Relaxed structures: MnSb

The outermost plane of Sb on both faces of a (10-10) film of MnSb was replaced by P, As or Bi. The film has 12 atoms in its cell. They relaxed, at the in-plane lattice that an earlier step gave it.

A (10-10) film of MnSb, about 10 Å thick, spin-polarized, relaxed in PBEsol (GPAW):
12
Lattice="4.008 0 0 0 5.4912 0 0 0 22.1811" pbc="T T F"
Sb 0 1.373 6.509
Mn 2.004 0.051 7.669
Mn 2.004 2.694 7.669
Sb 0 4.118 8.743
Sb 2.004 1.373 9.991
Mn 0 0 11.091
Mn 0 2.746 11.091
Sb 2.004 4.118 12.19
Sb 0 1.373 13.438
Mn 2.004 2.797 14.512
Mn 2.004 5.44 14.512
Sb 0 4.118 15.672

A (10-10) film of MnSb, about 10 Å thick, with P for the outermost Sb, spin-polarized, relaxed in PBEsol (GPAW):
12
Lattice="4.008 0 0 0 5.4912 0 0 0 22.2813" pbc="T T F"
P 0 1.373 7.041
Mn 2.004 0.138 7.678
Mn 2.004 2.607 7.678
Sb 0 4.118 8.762
Sb 2.004 1.373 10.055
Mn 0 0 11.141
Mn 0 2.746 11.141
Sb 2.004 4.118 12.226
Sb 0 1.373 13.52
Mn 2.004 2.884 14.604
Mn 2.004 5.353 14.604
P 0 4.118 15.241

A (10-10) film of MnSb, about 10 Å thick, with As for the outermost Sb, spin-polarized, relaxed in PBEsol (GPAW):
12
Lattice="4.008 0 0 0 5.4912 0 0 0 22.2813" pbc="T T F"
As 0 1.373 6.859
Mn 2.004 0.1 7.691
Mn 2.004 2.646 7.691
Sb 0 4.118 8.777
Sb 2.004 1.373 10.051
Mn 0 0 11.141
Mn 0 2.746 11.141
Sb 2.004 4.118 12.231
Sb 0 1.373 13.504
Mn 2.004 2.845 14.59
Mn 2.004 5.391 14.59
As 0 4.118 15.422

A (10-10) film of MnSb, about 10 Å thick, with Bi for the outermost Sb, spin-polarized, relaxed in PBEsol (GPAW):
12
Lattice="4.008 0 0 0 5.4912 0 0 0 22.2813" pbc="T T F"
Bi 0 1.373 6.372
Mn 2.004 0.035 7.724
Mn 2.004 2.711 7.724
Sb 0 4.118 8.802
Sb 2.004 1.373 10.038
Mn 0 0 11.141
Mn 0 2.746 11.141
Sb 2.004 4.118 12.244
Sb 0 1.373 13.479
Mn 2.004 2.78 14.558
Mn 2.004 5.457 14.558
Bi 0 4.118 15.91
